Hf3Ir2CuAl3 (P-62m)

The starting structure is a calculated one from the Open Quantum Materials Database.

How was it computed?
The geometry is from r2SCAN (VASP, 500 eV cutoff) under symmetry constraints. Single-point runs followed with the hybrid HSE06 (VASP). Values from PBEsol (VASP) follow a separate relaxation.

Computing times, on virtual CPUs of a shared AMD EPYC server
Method | k-points | One run
r2SCAN (VASP) | 5×5×9 | not given
r2SCAN (GPAW) | 5×5×9 | 2.6 min on 4 CPUs
PBEsol (VASP) | 5×5×9 | not given
v2-sregTM (VASP) | 5×5×9 | not given
HSE06 (VASP) | 6×6×10 | not given
One run is the wall time to compute the 9-atom cell from scratch, at fixed geometry with those k-points, plus any analysis of its bands, orbitals and charges, which differs between methods. HSE06 (VASP) takes its exact exchange from every second k-point along each axis.

HSE06 tends to make a metal's bands too wide and its moments too large, so a GGA is often nearer to measurement. The density of states is a broadened average over interpolated bands, and can be 20% or more from the value at the Fermi level itself.

Where are the atoms?
The crystal is hexagonal (P-62m). Its primitive cell in JSON:
{"lattice_angstrom": [[7.1616, 0.0, 0.0], [-3.5808, 6.2022, 0.0], [0.0, 0.0, 3.3765]], "species": ["Al", "Al", "Al", "Cu", "Hf", "Hf", "Hf", "Ir", "Ir"], "fractional": [[0.7434, 0.0, 0.5], [0.2566, 0.2566, 0.5], [0.0, 0.7434, 0.5], [0.0, 0.0, 0.0], [0.4023, 0.0, 0.0], [0.5977, 0.5977, 0.0], [0.0, 0.4023, 0.0], [0.3333, 0.6667, 0.5], [0.6667, 0.3333, 0.5]]}

What does the calculation predict?
Method | Formation energy (eV/atom) | Volume per atom (Å³) | Density of states at E_F (states/eV per atom) | Highest phonon at Γ (cm⁻¹)
r2SCAN | −0.838 | 16.66 | 0.33 | n/a
HSE06 | n/a | n/a | 0.14 | n/a
PBEsol | −0.758 | 16.46 | 0.36 | 308

It has no band gap in r2SCAN, and the states at the Fermi level are mainly Ir d and Hf d. It has none in HSE06 either. With 7×7×12 k-points in place of 5×5×9, r2SCAN gives a density of states at E_F of 0.26 states/eV per atom.

What is known of its stability?
At 0 K, PBEsol finds no imaginary vibration at the zone centre.